Relaxed structures: SnGeSTe

In SnGeSTe, every Sn atom was replaced by Pt or Pb. Each began in the structure of SnGeSTe, and the atoms and the lattice relaxed within its symmetry.

SnGeSTe (R3m), relaxed in r2SCAN (VASP):
{"group": "R3m", "cell": {"a": 4.131, "c": 21.885}, "sites": [["Ge", "3a", 0, 0, 0.9975], ["S", "3a", 0, 0, 0.7567], ["Sn", "3a", 0, 0, 0.4829], ["Te", "3a", 0, 0, 0.2629]]}

SnGeSTe (R3m), relaxed in WC (GPAW):
{"group": "R3m", "cell": {"a": 4.112, "c": 20.524}, "sites": [["Ge", "3a", 0, 0, 0.0028], ["S", "3a", 0, 0, 0.7514], ["Sn", "3a", 0, 0, 0.4852], ["Te", "3a", 0, 0, 0.2607]]}

SnGeSTe (R3m), relaxed in revTPSS (VASP):
{"group": "R3m", "cell": {"a": 4.142, "c": 20.747}, "sites": [["Ge", "3a", 0, 0, 0.0021], ["S", "3a", 0, 0, 0.7521], ["Sn", "3a", 0, 0, 0.4848], ["Te", "3a", 0, 0, 0.261]]}

PtGeSTe (R3m), unstable to distortion according to a learned potential, relaxed in PBEsol (VASP):
{"group": "R3m", "cell": {"a": 3.877, "c": 18.064}, "sites": [["Ge", "3a", 0, 0, 0.0113], ["Pt", "3a", 0, 0, 0.492], ["S", "3a", 0, 0, 0.7561], ["Te", "3a", 0, 0, 0.2406]]}

PtGeSTe (R3m), unstable to distortion according to a learned potential, relaxed in WC (GPAW):
{"group": "R3m", "cell": {"a": 3.881, "c": 18.114}, "sites": [["Ge", "3a", 0, 0, 0.0112], ["Pt", "3a", 0, 0, 0.4925], ["S", "3a", 0, 0, 0.7556], ["Te", "3a", 0, 0, 0.2407]]}

PtGeSTe (R3m), unstable to distortion according to a learned potential, relaxed in revTPSS (VASP):
{"group": "R3m", "cell": {"a": 3.919, "c": 17.844}, "sites": [["Ge", "3a", 0, 0, 0.0117], ["Pt", "3a", 0, 0, 0.4922], ["S", "3a", 0, 0, 0.7556], ["Te", "3a", 0, 0, 0.2404]]}

PbGeSTe (R3m), relaxed in r2SCAN (VASP):
{"group": "R3m", "cell": {"a": 4.195, "c": 21.92}, "sites": [["Ge", "3a", 0, 0, 0.9999], ["Pb", "3a", 0, 0, 0.5174], ["S", "3a", 0, 0, 0.2483], ["Te", "3a", 0, 0, 0.7344]]}

PbGeSTe (R3m), relaxed in WC (GPAW):
{"group": "R3m", "cell": {"a": 4.154, "c": 20.826}, "sites": [["Ge", "3a", 0, 0, 0.0043], ["Pb", "3a", 0, 0, 0.4858], ["S", "3a", 0, 0, 0.7468], ["Te", "3a", 0, 0, 0.2631]]}

PbGeSTe (R3m), relaxed in revTPSS (VASP):
{"group": "R3m", "cell": {"a": 4.193, "c": 20.998}, "sites": [["Ge", "3a", 0, 0, 0.004], ["Pb", "3a", 0, 0, 0.4855], ["S", "3a", 0, 0, 0.7472], ["Te", "3a", 0, 0, 0.2633]]}
